Relaxed structures: Cs2PbCl6

Films of Cs2PbCl6 with (10-10) faces were cut to different thicknesses. Each has the bulk's composition, and bare surfaces. Indices refer to the conventional cell of the ordered crystal (P-3m1). The in-plane lattice was held at the bulk's, and all atoms relaxed.

Cs2PbCl6 (P-3m1), relaxed in PBEsol (VASP):
{"group": "P-3m1", "cell": {"a": 7.275, "c": 6.128}, "sites": [["Cl", "6i", 0.1677, 0.3353, 0.7688], ["Cs", "2d", "1/3", "2/3", 0.2541], ["Pb", "1a", 0, 0, 0]]}

Cs2PbCl6 (P-3m1), relaxed in r2SCAN (VASP):
{"group": "P-3m1", "cell": {"a": 7.368, "c": 6.156}, "sites": [["Cl", "6i", 0.1658, 0.3316, 0.7688], ["Cs", "2d", "1/3", "2/3", 0.2604], ["Pb", "1a", 0, 0, 0]]}

Cs2PbCl6 (P-3m1), relaxed in N12 (VASP):
{"group": "P-3m1", "cell": {"a": 7.452, "c": 6.685}, "sites": [["Cl", "6i", 0.1623, 0.3247, 0.7853], ["Cs", "2d", "1/3", "2/3", 0.2244], ["Pb", "1a", 0, 0, 0]]}

The (10-10) surface of Cs2PbCl6 (P-3m1), 6.3 Å film, relaxed in HSE06 (VASP):
9
Lattice="7.4501 0 0 0 6.3649 0 0 0 17.2257" pbc="T T F"
Cl 3.725 4.753 6.702
Cs 0 4.621 6.824
Cl 1.871 1.314 7.43
Cl 5.579 1.314 7.43
Pb 3.725 0 8.613
Cl 1.871 5.051 9.796
Cl 5.579 5.051 9.796
Cs 0 1.744 10.402
Cl 3.725 1.612 10.524

The (10-10) surface of Cs2PbCl6 (P-3m1), 6.3 Å film, relaxed in PBEsol (VASP):
9
Lattice="7.2753 0 0 0 6.1283 0 0 0 17.2257" pbc="T T F"
Cl 3.638 4.496 6.708
Cs 0 4.424 6.846
Cl 1.77 1.3 7.415
Cl 5.505 1.3 7.415
Pb 3.638 0 8.613
Cl 1.77 4.829 9.811
Cl 5.505 4.829 9.811
Cs 0 1.704 10.38
Cl 3.638 1.633 10.518

The (10-10) surface of Cs2PbCl6 (P-3m1), 6.3 Å film, relaxed in r2SCAN (VASP):
9
Lattice="7.3676 0 0 0 6.1571 0 0 0 17.2257" pbc="T T F"
Cl 3.684 4.525 6.7
Cs 0 4.424 6.8
Cl 1.816 1.309 7.413
Cl 5.552 1.309 7.413
Pb 3.684 0 8.613
Cl 1.816 4.848 9.813
Cl 5.552 4.848 9.813
Cs 0 1.733 10.426
Cl 3.684 1.632 10.525

The (10-10) surface of Cs2PbCl6 (P-3m1), 6.3 Å film, relaxed in N12 (VASP):
9
Lattice="7.4631 0 0 0 6.7026 0 0 0 17.2257" pbc="T T F"
Cl 3.732 5.149 6.627
Cs 0 5.068 6.815
Cl 1.879 1.363 7.491
Cl 5.584 1.363 7.491
Pb 3.732 0 8.613
Cl 1.879 5.339 9.734
Cl 5.584 5.339 9.734
Cs 0 1.635 10.411
Cl 3.732 1.553 10.598

The (10-10) surface of Cs2PbCl6 (P-3m1), 12.6 Å film, relaxed in HSE06 (VASP):
18
Lattice="7.4501 0 0 0 6.3649 0 0 0 23.5259" pbc="T T F"
Cl 3.725 4.799 6.49
Cs 0 4.539 6.758
Cl 1.847 1.308 7.416
Cl 5.603 1.308 7.416
Pb 3.725 6.337 8.464
Cl 1.929 4.932 9.641
Cl 5.521 4.932 9.641
Cl 3.725 1.451 10.514
Cs 0 1.538 10.698
Cs 3.725 4.827 12.828
Cl 0 4.914 13.012
Cl 1.796 1.433 13.884
Cl 5.654 1.433 13.884
Pb 0 0.028 15.062
Cl 1.878 5.057 16.109
Cl 5.572 5.057 16.109
Cs 3.725 1.826 16.768
Cl 0 1.566 17.036

The (10-10) surface of Cs2PbCl6 (P-3m1), 12.6 Å film, relaxed in PBEsol (VASP):
18
Lattice="7.2753 0 0 0 6.1283 0 0 0 23.5259" pbc="T T F"
Cl 3.638 4.532 6.561
Cs 0 4.363 6.845
Cl 1.745 1.281 7.487
Cl 5.53 1.281 7.487
Pb 3.638 6.077 8.544
Cl 1.829 4.684 9.732
Cl 5.446 4.684 9.732
Cl 3.638 1.429 10.606
Cs 0 1.51 10.708
Cs 3.638 4.619 12.818
Cl 0 4.7 12.92
Cl 1.809 1.444 13.794
Cl 5.467 1.444 13.794
Pb 0 0.051 14.982
Cl 1.893 4.848 16.039
Cl 5.383 4.848 16.039
Cs 3.638 1.765 16.681
Cl 0 1.596 16.964

The (10-10) surface of Cs2PbCl6 (P-3m1), 12.6 Å film, relaxed in r2SCAN (VASP):
18
Lattice="7.3676 0 0 0 6.1571 0 0 0 23.5259" pbc="T T F"
Cl 3.684 4.559 6.507
Cs 0 4.37 6.741
Cl 1.798 1.291 7.441
Cl 5.569 1.291 7.441
Pb 3.684 6.099 8.502
Cl 1.866 4.699 9.68
Cl 5.501 4.699 9.68
Cl 3.684 1.424 10.572
Cs 0 1.554 10.693
Cs 3.684 4.603 12.833
Cl 0 4.733 12.954
Cl 1.817 1.458 13.846
Cl 5.55 1.458 13.846
Pb 0 0.058 15.023
Cl 1.886 4.866 16.085
Cl 5.482 4.866 16.085
Cs 3.684 1.787 16.785
Cl 0 1.598 17.019

The (10-10) surface of Cs2PbCl6 (P-3m1), 12.6 Å film, relaxed in N12 (VASP):
18
Lattice="7.4631 0 0 0 6.7026 0 0 0 23.5259" pbc="T T F"
Cl 3.732 5.077 6.488
Cs 0 4.851 6.808
Cl 1.832 1.265 7.415
Cl 5.631 1.265 7.415
Pb 3.732 6.649 8.456
Cl 1.935 5.245 9.657
Cl 5.528 5.245 9.657
Cl 3.732 1.449 10.501
Cs 0 1.419 10.699
Cs 3.732 5.284 12.826
Cl 0 5.253 13.025
Cl 1.796 1.458 13.868
Cl 5.667 1.458 13.868
Pb 0 0.054 15.07
Cl 1.9 5.438 16.111
Cl 5.564 5.438 16.111
Cs 3.732 1.852 16.717
Cl 0 1.626 17.038

The (10-10) surface of Cs2PbCl6 (P-3m1), 18.9 Å film, relaxed in HSE06 (VASP):
27
Lattice="7.4501 0 0 0 6.3649 0 0 0 29.826" pbc="T T F"
Cl 3.725 4.819 6.405
Cs 0 4.556 6.679
Cl 1.848 1.325 7.345
Cl 5.602 1.325 7.345
Pb 3.725 6.349 8.388
Cl 1.931 4.941 9.559
Cl 5.519 4.941 9.559
Cl 3.725 1.456 10.446
Cs 0 1.549 10.617
Cs 3.725 4.78 12.759
Cl 0 4.921 12.836
Cl 1.818 1.411 13.849
Cl 5.632 1.411 13.849
Pb 0 0 14.913
Cl 1.818 4.954 15.977
Cl 5.632 4.954 15.977
Cl 0 1.444 16.99
Cs 3.725 1.585 17.067
Cs 0 4.816 19.209
Cl 3.725 4.909 19.38
Cl 1.931 1.424 20.267
Cl 5.519 1.424 20.267
Pb 3.725 0.016 21.438
Cl 1.848 5.04 22.481
Cl 5.602 5.04 22.481
Cs 0 1.809 23.147
Cl 3.725 1.546 23.421

The (10-10) surface of Cs2PbCl6 (P-3m1), 18.9 Å film, relaxed in PBEsol (VASP):
27
Lattice="7.2753 0 0 0 6.1283 0 0 0 29.826" pbc="T T F"
Cl 3.638 4.569 6.553
Cs 0 4.392 6.844
Cl 1.745 1.31 7.504
Cl 5.53 1.31 7.504
Pb 3.638 6.098 8.548
Cl 1.831 4.697 9.725
Cl 5.444 4.697 9.725
Cl 3.638 1.433 10.627
Cs 0 1.525 10.716
Cs 3.638 4.573 12.819
Cl 0 4.691 12.82
Cl 1.831 1.408 13.841
Cl 5.444 1.408 13.841
Pb 0 0 14.913
Cl 1.831 4.72 15.985
Cl 5.444 4.72 15.985
Cl 0 1.437 17.006
Cs 3.638 1.555 17.007
Cs 0 4.603 19.11
Cl 3.638 4.695 19.199
Cl 1.831 1.431 20.101
Cl 5.444 1.431 20.101
Pb 3.638 0.03 21.278
Cl 1.745 4.818 22.322
Cl 5.53 4.818 22.322
Cs 0 1.736 22.982
Cl 3.638 1.559 23.273

The (10-10) surface of Cs2PbCl6 (P-3m1), 18.9 Å film, relaxed in r2SCAN (VASP):
27
Lattice="7.3676 0 0 0 6.1571 0 0 0 29.826" pbc="T T F"
Cl 3.684 4.605 6.45
Cs 0 4.406 6.694
Cl 1.799 1.328 7.415
Cl 5.568 1.328 7.415
Pb 3.684 6.125 8.463
Cl 1.869 4.715 9.626
Cl 5.498 4.715 9.626
Cl 3.684 1.429 10.551
Cs 0 1.567 10.655
Cs 3.684 4.555 12.786
Cl 0 4.717 12.812
Cl 1.835 1.416 13.843
Cl 5.533 1.416 13.843
Pb 0 0 14.913
Cl 1.835 4.741 15.983
Cl 5.533 4.741 15.983
Cl 0 1.44 17.014
Cs 3.684 1.602 17.04
Cs 0 4.59 19.171
Cl 3.684 4.728 19.275
Cl 1.869 1.443 20.2
Cl 5.498 1.443 20.2
Pb 3.684 0.032 21.363
Cl 1.799 4.829 22.411
Cl 5.568 4.829 22.411
Cs 0 1.751 23.132
Cl 3.684 1.552 23.376

The (10-10) surface of Cs2PbCl6 (P-3m1), 18.9 Å film, relaxed in N12 (VASP):
27
Lattice="7.4631 0 0 0 6.7026 0 0 0 29.826" pbc="T T F"
Cl 3.732 5.128 6.365
Cs 0 4.872 6.7
Cl 1.828 1.288 7.318
Cl 5.635 1.288 7.318
Pb 3.732 6.67 8.352
Cl 1.942 5.252 9.544
Cl 5.521 5.252 9.544
Cl 3.732 1.456 10.406
Cs 0 1.43 10.603
Cs 3.732 5.232 12.74
Cl 0 5.259 12.823
Cl 1.818 1.426 13.849
Cl 5.646 1.426 13.849
Pb 0 0 14.913
Cl 1.818 5.276 15.977
Cl 5.646 5.276 15.977
Cl 0 1.443 17.003
Cs 3.732 1.471 17.086
Cs 0 5.273 19.223
Cl 3.732 5.247 19.42
Cl 1.942 1.451 20.282
Cl 5.521 1.451 20.282
Pb 3.732 0.033 21.474
Cl 1.828 5.415 22.508
Cl 5.635 5.415 22.508
Cs 0 1.831 23.126
Cl 3.732 1.575 23.461
